Magnetic moments of MnNi2Sn3O9 (C2/c)

The starting structure is that of MnPbO3 (C2/c), with the Mn on one of its sites replaced by Ni, and Pb replaced by Sn.

VASP relaxed the atoms and the lattice in PBE+U, with PBE PAW potentials (O, Mn_pv, Ni_pv, Sn_d), a 520 eV cutoff, Gaussian smearing of 0.05 eV, U = 3.9 eV on Mn d, U = 6.2 eV on Ni d and 5×5×2 k-points along the computed cell's own vectors. r2SCAN was run once at that geometry, with no U, from the same starting spins. The spins are collinear and spin–orbit coupling is left out, so no moment has an orbital part. An atom's moment is the part within a sphere round it, so the atoms' moments needn't add up to the cell's. In a test, such moments on V to Ni lay typically 0.2 to 0.4 μB from measured ordered moments. In a test, a search of spin orders like the one below ended with antiparallel spins for three in four known antiferromagnets, and with parallel ones for seven in eight ferromagnets.

Computing times, on virtual CPUs of a shared server
Method | k-points | Work | Runs | Total CPU time
PBE+U (VASP) | 5×5×2 | 1 cell of 30 atoms, relaxed | 7 | 11 h
r2SCAN (VASP) | 5×5×2 | 1 cell of 30 atoms, fixed geometry | 1 | 3.7 h
A total includes any relaxation, mostly from another method's geometry, and further runs for band edges, spin states, other properties or references, whose cells and meshes can differ.

A machine-learned potential finds that the relaxed structure, once disturbed, distorts and gains about 53 meV per atom or more. In a metal, r2SCAN tends to overstate moments. The PBE+U formation energy is against the pure elements, each relaxed by the same method but with no U on Mn or Ni. It includes the fitted corrections of Wang et al. (2021) that the Materials Project uses: −0.687 eV for each O, −1.668 eV for each Mn and −2.541 eV for each Ni. In a test on known compounds, such values lay typically 0.05 eV per atom from measured enthalpies, and over 0.18 in one case of ten. It doesn't show whether the crystal is stable against other compounds.

The crystal is monoclinic (C2/c). Its 30-atom cell in POSCAR format:
MnNi2Sn3O9
1.0
2.9597 -4.6684 -0.0303
2.9597 4.6684 -0.0303
-0.6832 0 12.9117
O Mn Ni Sn
18 2 4 6
Direct
0.4945 0.5055 0.75
0.5055 0.4945 0.25
0.5891 0.0077 0.6991
0.9923 0.4109 0.8009
0.4109 0.9923 0.3009
0.0077 0.5891 0.1991
0.7061 0.9659 0.8941
0.0341 0.2939 0.6059
0.2939 0.0341 0.1059
0.9659 0.7061 0.3941
0.2201 0.9855 0.8624
0.0145 0.7799 0.6376
0.7799 0.0145 0.1376
0.9855 0.2201 0.3624
0.7476 0.5169 0.9812
0.4831 0.2524 0.5188
0.2524 0.4831 0.0188
0.5169 0.7476 0.4812
0 0 0
0 0 0.5
0.3829 0.7331 0.147
0.2669 0.6171 0.353
0.6171 0.2669 0.853
0.7331 0.3829 0.647
0.9648 0.0352 0.75
0.0352 0.9648 0.25
0.3378 0.6519 0.8839
0.3481 0.6622 0.6161
0.6622 0.3481 0.1161
0.6519 0.3378 0.3839

Spin moments in μB, in the same order of atoms:
PBE+U: 0.00 0.00 0.01 −0.01 0.01 −0.01 −0.03 0.03 −0.03 0.03 −0.01 0.01 −0.01 0.01 −0.01 0.01 −0.01 0.01 4.57 −4.57 −1.76 1.76 −1.76 1.76 0.00 0.00 0.02 −0.02 0.02 −0.02
r2SCAN: 0.00 0.00 0.02 −0.02 0.02 −0.02 −0.04 0.04 −0.04 0.04 −0.02 0.02 −0.02 0.02 −0.03 0.03 −0.03 0.03 4.42 −4.42 −1.64 1.64 −1.64 1.64 0.00 0.00 0.03 −0.03 0.03 −0.03

Net spin moment of the 30-atom cell: PBE+U gives 0.00 μB, r2SCAN gives 0.00 μB
Formation energy: PBE+U gives −1.644 eV/atom
Volume: PBE+U gives 11.89 Å³ per atom

In PBE+U the state given has antiparallel spins that cancel, and no gap or one of under 0.1 eV. Its spins started with sizes of 5 μB on Mn and 3 μB on Ni. The crystal was first relaxed from a start with parallel spins, and two other patterns of signs were then tried at that geometry. The lower lay 16 meV per atom of Mn or Ni below the first state, so it was relaxed in its turn and is the one given. The first had parallel spins, with a net moment of 17.96 μB for this cell. An order that wasn't tried may lie lower. The relaxation kept the symmetry of the atoms and their starting spins. Any distortions of under 0.02 Å were then averaged out.